HfTi2Ga3 (P-3m1)

This crystal was built from HfTi2Zn3 (P-3m1) by replacing Zn by Ga.

Method
The geometry is from r2SCAN (our DFT code, 500 eV cutoff) under symmetry constraints. Single-point runs followed with the hybrid HSE06 (our DFT code) and PBEsol+SOC (VASP). Values from PBEsol (our DFT code) follow a separate relaxation.

Computing times, on virtual CPUs of a shared AMD EPYC server
Method | k-points | One run
r2SCAN (our DFT code) | 9×9×6 | 54 s on 1 CPU
r2SCAN (VASP) | 9×9×6 | not given
PBEsol (our DFT code) | 9×9×6 | 34 s on 1 CPU
PBEsol+SOC (VASP) | 9×9×6 | not given
MS-B86bl (VASP) | 9×9×6 | not given
r2SCAN+D3(BJ) (our DFT code) | 9×9×6 | 31 s on 1 CPU
HSE06 (our DFT code) | 7×7×5 | 86 s on 4 CPUs
One run is the wall time to compute the 6-atom cell from scratch, at fixed geometry with those k-points, plus any analysis of its bands, orbitals and charges, which differs between methods.

A machine-learned potential finds that this structure, once disturbed, distorts and gains at least 141 meV per atom. HSE06 tends to make a metal's bands too wide and its moments too large, so a GGA is often nearer to measurement. The density of states is a broadened average over interpolated bands, and can be 20% or more from the value at the Fermi level itself.

Structure
Trigonal, P-3m1 (No. 164), with a = 4.582 Å, c = 5.499 Å
Ti 2d (1/3, 2/3, 0.272)
Ga 1b (0, 0, 1/2), 2d (2/3, 1/3, 0.225)
Hf 1a (0, 0, 0)

Stability
At 0 K, PBEsol finds no imaginary vibration at the zone centre, though the machine-learned potential PET-OMat-S finds almost no stiffness against one strain.

Properties
Property | Method and value
Formation energy (eV/atom) | r2SCAN gives −0.331, PBEsol gives −0.341
Volume per atom (Å³) | r2SCAN gives 16.66, PBEsol gives 16.34
Bulk modulus (GPa) | PBEsol gives 117
Density of states at E_F (states/eV per atom) | r2SCAN gives 0.82, HSE06 gives 0.61, PBEsol gives 0.90, PBEsol+SOC gives 0.94
Shear modulus (GPa) | PBEsol gives 27
Debye temperature from elasticity (K) | PBEsol gives 239
Highest phonon at Γ (cm⁻¹) | PBEsol gives 242

It has no band gap in r2SCAN, and the states at the Fermi level are mainly Ti d. It has none in HSE06 either.